Relaxed structures: ScBi2SbS6

A uniaxial stress strained ScBi2SbS6 along [001]. Positive strain is tensile. Indices refer to the conventional cell of the ordered crystal (P1). The atoms and the rest of the lattice relaxed, so that the only stress is the imposed one.

ScBi2SbS6 (P1), -2.4% uniaxial strain along [001], relaxed in r2SCAN:
20
Lattice="7.9547 0.0337 -0.1262 -0.6454 4.1387 6.9993 -0.5727 -7.406 3.4409" pbc="T T T"
Sc 7.912 0.022 -0.107
S 7.48 0.605 2.415
S 6.889 -4.965 2.625
S 3.973 -2.425 2.746
Bi 4.287 -5.182 2.912
Sb 7.093 -1.773 3.12
S 1.871 -6.788 3.985
Bi 5.562 2.061 4.312
S 2.965 0.847 4.402
S 0.901 -2.262 4.907
Sc 3.343 -1.628 5.074
S 5.762 -0.842 5.345
S 3.772 -4.107 5.741
Sb 1.337 -5.363 5.96
S 4.843 3.534 6.392
Bi -0.325 -1.338 7.308
Bi 2.393 1.952 7.344
S 2.659 -0.86 7.452
S -0.184 1.711 7.857
S -0.581 -3.884 8.066

ScBi2SbS6 (P1), -2.4% uniaxial strain along [001], relaxed in PBEsol:
20
Lattice="7.8152 -0.0093 0.0086 -0.5376 3.9778 6.9637 -0.4639 -7.2465 3.5004" pbc="T T T"
Sc 7.784 -0.02 0.04
S 7.391 0.525 2.536
S 6.879 -4.872 2.836
S 4.045 -2.333 2.801
Bi 4.233 -5.092 3.069
Sb 6.989 -1.907 3.256
S 1.942 -6.647 4.083
Bi 5.549 1.871 4.345
S 2.926 0.806 4.503
S 0.971 -2.374 4.942
Sc 3.365 -1.638 5.134
S 5.74 -0.805 5.459
S 3.882 -4.078 5.777
Sb 1.398 -5.197 6.095
S 4.853 3.375 6.468
Bi -0.161 -1.327 7.313
Bi 2.528 1.846 7.335
S 2.669 -0.968 7.518
S -0.09 1.585 7.855
S -0.347 -3.9 8.135

ScBi2SbS6 (P1), -1.2% uniaxial strain along [001], relaxed in r2SCAN:
20
Lattice="8.0529 0.0345 -0.1273 -0.651 4.1209 6.972 -0.5782 -7.375 3.428" pbc="T T T"
Sc 8.004 0.029 -0.106
S 7.598 0.617 2.413
S 6.947 -4.94 2.598
S 4.037 -2.409 2.733
Bi 4.34 -5.158 2.896
Sb 7.222 -1.77 3.082
S 1.876 -6.736 3.939
Bi 5.62 2.034 4.304
S 3.019 0.843 4.38
S 0.924 -2.233 4.874
Sc 3.389 -1.62 5.06
S 5.826 -0.849 5.339
S 3.807 -4.094 5.72
Sb 1.377 -5.33 5.93
S 4.922 3.491 6.399
Bi -0.356 -1.338 7.277
Bi 2.429 1.945 7.317
S 2.676 -0.859 7.426
S -0.157 1.707 7.849
S -0.62 -3.882 8.031

ScBi2SbS6 (P1), -1.2% uniaxial strain along [001], relaxed in PBEsol:
20
Lattice="7.9117 -0.0023 0.0025 -0.5459 3.9674 6.9302 -0.4789 -7.2207 3.4792" pbc="T T T"
Sc 7.875 -0.007 0.036
S 7.506 0.543 2.532
S 6.926 -4.846 2.795
S 4.103 -2.321 2.782
Bi 4.278 -5.076 3.043
Sb 7.09 -1.892 3.222
S 1.938 -6.601 4.025
Bi 5.613 1.864 4.332
S 2.982 0.811 4.475
S 0.986 -2.34 4.901
Sc 3.403 -1.629 5.106
S 5.797 -0.817 5.439
S 3.904 -4.065 5.749
Sb 1.419 -5.171 6.052
S 4.926 3.349 6.468
Bi -0.181 -1.319 7.272
Bi 2.554 1.85 7.298
S 2.678 -0.96 7.477
S -0.067 1.587 7.827
S -0.392 -3.889 8.084

ScBi2SbS6 (P1), +1.2% uniaxial strain along [001], relaxed in r2SCAN:
20
Lattice="8.2487 0.0387 -0.1396 -0.6696 4.0883 6.9241 -0.5962 -7.324 3.4083" pbc="T T T"
Sc 8.192 0.044 -0.115
S 7.828 0.638 2.396
S 7.059 -4.898 2.543
S 4.157 -2.386 2.711
Bi 4.445 -5.122 2.864
Sb 7.469 -1.76 3.007
S 1.883 -6.648 3.861
S 3.121 0.84 4.344
Bi 5.738 1.992 4.286
S 0.96 -2.186 4.827
Sc 3.465 -1.607 5.032
S 5.941 -0.864 5.319
S 3.867 -4.073 5.683
Sb 1.444 -5.271 5.878
S 5.072 3.415 6.401
Bi -0.43 -1.338 7.227
Bi 2.487 1.928 7.269
S 2.71 -0.855 7.379
S -0.115 1.695 7.812
S -0.707 -3.877 7.968

ScBi2SbS6 (P1), +1.2% uniaxial strain along [001], relaxed in PBEsol:
20
Lattice="8.1038 0.0007 -0.0051 -0.5641 3.9365 6.8676 -0.4966 -7.1699 3.4508" pbc="T T T"
Sc 8.06 0.006 0.032
S 7.733 0.564 2.525
S 7.035 -4.805 2.735
S 4.222 -2.305 2.755
Bi 4.38 -5.049 3.006
Sb 7.3 -1.876 3.166
S 1.946 -6.515 3.932
Bi 5.739 1.837 4.307
S 3.088 0.809 4.431
S 1.018 -2.288 4.833
Sc 3.479 -1.62 5.065
S 5.916 -0.845 5.405
S 3.961 -4.048 5.702
Sb 1.472 -5.125 5.99
S 5.072 3.279 6.469
Bi -0.223 -1.31 7.201
Bi 2.608 1.837 7.236
S 2.698 -0.961 7.413
S -0.023 1.579 7.77
S -0.468 -3.874 7.999

ScBi2SbS6 (P1), +2.4% uniaxial strain along [001], relaxed in r2SCAN:
20
Lattice="8.3467 0.0363 -0.1486 -0.6834 4.0748 6.9056 -0.6023 -7.2998 3.3997" pbc="T T T"
Sc 8.288 0.046 -0.124
S 7.942 0.641 2.382
S 7.12 -4.883 2.514
S 4.215 -2.376 2.7
Bi 4.502 -5.106 2.85
Sb 7.592 -1.758 2.969
S 1.891 -6.609 3.831
S 3.169 0.839 4.328
Bi 5.795 1.968 4.277
S 0.977 -2.164 4.811
Sc 3.502 -1.602 5.02
S 5.996 -0.871 5.311
S 3.897 -4.064 5.666
Sb 1.477 -5.242 5.856
S 5.145 3.379 6.399
Bi -0.474 -1.337 7.209
Bi 2.512 1.919 7.247
S 2.728 -0.855 7.358
S -0.097 1.689 7.795
S -0.75 -3.87 7.942

ScBi2SbS6 (P1), +2.4% uniaxial strain along [001], relaxed in PBEsol:
20
Lattice="8.1999 -0.0009 -0.0084 -0.5743 3.9261 6.8398 -0.5024 -7.1457 3.434" pbc="T T T"
Sc 8.152 0.011 0.03
S 7.846 0.574 2.521
S 7.091 -4.789 2.704
S 4.279 -2.298 2.742
Bi 4.432 -5.036 2.987
Sb 7.41 -1.87 3.135
S 1.953 -6.473 3.888
Bi 5.802 1.824 4.298
S 3.142 0.808 4.411
S 1.033 -2.265 4.803
Sc 3.518 -1.615 5.046
S 5.979 -0.857 5.387
S 3.992 -4.04 5.679
Sb 1.503 -5.102 5.958
S 5.144 3.247 6.467
Bi -0.248 -1.304 7.167
Bi 2.635 1.833 7.207
S 2.711 -0.958 7.382
S -0.003 1.579 7.741
S -0.502 -3.865 7.96

ScBi2SbS6 (P1), +2.4% uniaxial strain along [001], other dimensions held, relaxed in r2SCAN:
20
Lattice="8.3466 0.0401 -0.1414 -0.6765 4.1097 6.947 -0.6035 -7.3509 3.413" pbc="T T T"
Sc 8.289 0.046 -0.119
S 7.935 0.641 2.396
S 7.122 -4.925 2.529
S 4.206 -2.407 2.726
Bi 4.506 -5.144 2.85
Sb 7.599 -1.748 3.006
S 1.896 -6.669 3.863
Bi 5.792 2.012 4.303
S 3.18 0.845 4.351
S 0.981 -2.163 4.845
Sc 3.505 -1.608 5.051
S 6 -0.871 5.336
S 3.896 -4.086 5.699
Sb 1.489 -5.295 5.886
S 5.151 3.422 6.427
Bi -0.483 -1.346 7.246
Bi 2.515 1.932 7.314
S 2.746 -0.844 7.398
S -0.096 1.715 7.845
S -0.749 -3.877 7.981

ScBi2SbS6 (P1), +2.4% uniaxial strain along [001], other dimensions held, relaxed in PBEsol:
20
Lattice="8.1999 0.0003 -0.0008 -0.5674 3.9531 6.8981 -0.5003 -7.1954 3.4633" pbc="T T T"
Sc 8.152 0.009 0.031
S 7.839 0.569 2.539
S 7.095 -4.832 2.734
S 4.265 -2.331 2.78
Bi 4.434 -5.072 3.005
Sb 7.429 -1.865 3.182
S 1.962 -6.537 3.948
Bi 5.801 1.853 4.332
S 3.149 0.812 4.449
S 1.036 -2.267 4.861
Sc 3.523 -1.624 5.094
S 5.986 -0.848 5.426
S 3.996 -4.068 5.721
Sb 1.519 -5.159 6.012
S 5.15 3.273 6.506
Bi -0.256 -1.311 7.227
Bi 2.644 1.836 7.293
S 2.725 -0.958 7.445
S 0.004 1.595 7.813
S -0.498 -3.874 8.026
